Relaxed structures: Al4HfZrC5

The amount of N in Al4HfZrC5 was varied, by putting it in place of one C atom (site 4 of 5) in cells of 33 and 11 atoms. In each cell the atoms and the lattice relaxed.

Al4HfZrC5 (R3m), relaxed in PBE (CP2K):
{"group": "R3m", "cell": {"a": 3.329, "c": 40.92}, "sites": [["Al", "3a", 0, 0, 0.0885], ["Al", "3a", 0, 0, 0.1892], ["Al", "3a", 0, 0, 0.8105], ["Al", "3a", 0, 0, 0.9114], ["C", "3a", 0, 0, 0.0008], ["C", "3a", 0, 0, 0.1359], ["C", "3a", 0, 0, 0.2667], ["C", "3a", 0, 0, 0.7329], ["C", "3a", 0, 0, 0.8638], ["Hf", "3a", 0, 0, 0.3662], ["Zr", "3a", 0, 0, 0.6341]]}

N substituting for C (site 4 of 5) in Al4HfZrC5 (R3m), 6.67% N, relaxed in PBEsol (VASP):
33
Lattice="0 -5.7303 -0.0001 -4.9626 -2.8652 0 0 1.91 -13.5704" pbc="T T T"
Zr -1.65 -4.778 -12.26
Zr -3.308 -1.905 -12.264
Zr -0.004 -1.913 -12.26
C -3.308 -5.727 -10.843
C -4.96 -2.867 -10.844
C -1.657 -2.867 -10.844
Al -3.308 -3.82 -10.028
Al 0 -3.821 -9.971
Al -1.655 -0.955 -9.971
N -3.308 -3.82 -8.138
C 0 -3.82 -8.021
C -1.654 -0.955 -8.021
Al -3.308 -5.679 -7.685
Al -4.918 -2.891 -7.685
Al -1.699 -2.891 -7.685
Al 0 -3.82 -5.871
Al -1.654 -0.955 -5.871
C -3.308 -5.726 -5.552
C -4.959 -2.867 -5.552
C -1.658 -2.867 -5.552
Al -3.308 -3.82 -5.532
Al -3.308 -5.773 -3.592
Al -1.617 -2.844 -3.591
Al -0.037 0.021 -3.591
C -3.308 -3.82 -2.775
C 0 -3.82 -2.716
C -1.654 -0.955 -2.716
Hf -4.958 -4.775 -1.336
Hf -1.658 -4.775 -1.336
Hf -3.308 -1.91 -1.336
C -3.308 -5.731 -0.044
C -1.654 -2.865 -0.04
C 0 0 -0.04

N substituting for C (site 4 of 5) in Al4HfZrC5 (R3m), 6.67% N, relaxed in PBE (CP2K):
33
Lattice="0 -5.7459 0 -4.9761 -2.873 0 0 1.9152 -13.6272" pbc="T T T"
Zr -1.654 -4.791 -12.31
Zr -3.317 -1.91 -12.315
Zr -0.004 -1.918 -12.31
C -3.317 -5.742 -10.882
C -4.973 -2.875 -10.883
C -1.662 -2.875 -10.883
Al -3.317 -3.83 -10.065
Al 0 -3.831 -10.007
Al -1.659 -0.958 -10.007
N -3.317 -3.831 -8.167
C 0 -3.831 -8.053
C -1.659 -0.958 -8.053
Al -3.317 -5.7 -7.713
Al -4.936 -2.896 -7.713
Al -1.699 -2.896 -7.713
Al 0 -3.831 -5.892
Al -1.659 -0.958 -5.892
C -3.317 -5.741 -5.575
Al -3.317 -3.83 -5.564
C -4.972 -2.875 -5.575
C -1.663 -2.875 -5.575
Al -3.317 -5.786 -3.613
Al -1.624 -2.853 -3.612
Al -0.035 0.02 -3.612
C -3.317 -3.83 -2.788
C 0 -3.831 -2.733
C -1.658 -0.958 -2.733
Hf -4.972 -4.788 -1.344
Hf -1.663 -4.788 -1.344
Hf -3.317 -1.914 -1.343
C -3.317 -5.746 -0.05
C -1.659 -2.873 -0.046
C 0 0 -0.046

N substituting for C (site 4 of 5) in Al4HfZrC5 (R3m), 20% N, relaxed in PBEsol (VASP):
11
Lattice="-3.3038 0 0 -1.6519 -2.8611 0 -1.6519 0.9537 13.3827" pbc="T T T"
Zr -1.652 -0.954 1.261
C -3.304 -1.907 2.792
Al -3.304 0 3.492
N -3.304 0 5.416
Al -3.304 -1.907 5.804
C -3.304 -1.907 7.84
Al -3.304 0 7.871
Al -3.304 -1.907 9.859
C -3.304 0 10.563
Hf -4.956 -0.954 12.075
C -3.304 -1.907 13.323

N substituting for C (site 4 of 5) in Al4HfZrC5 (R3m), 20% N, relaxed in r2SCAN (VASP):
11
Lattice="-3.3078 0 0 -1.6539 -2.8646 0 -1.6539 0.9549 13.4222" pbc="T T T"
Zr -1.654 -0.955 1.271
C -3.308 -1.91 2.83
Al -3.308 0 3.521
N -3.308 0 5.441
Al -3.308 -1.91 5.829
C -3.308 -1.91 7.857
Al -3.308 0 7.888
Al -3.308 -1.91 9.87
C -3.308 0 10.567
Hf -4.962 -0.955 12.104
C -3.308 -1.91 13.355

N substituting for C (site 4 of 5) in Al4HfZrC5 (R3m), 20% N, relaxed in PBE (CP2K):
11
Lattice="-3.3118 0 0 -1.6559 -2.8681 0 -1.6559 0.956 13.472" pbc="T T T"
Zr -1.656 -0.956 1.264
C -3.312 -1.912 2.805
Al -3.312 0 3.512
N -3.312 0 5.447
Al -3.312 -1.912 5.858
C -3.312 -1.912 7.899
Al -3.312 0 7.951
Al -3.312 -1.912 9.924
C -3.312 0 10.619
Hf -4.968 -0.956 12.155
C -3.312 -1.912 13.399
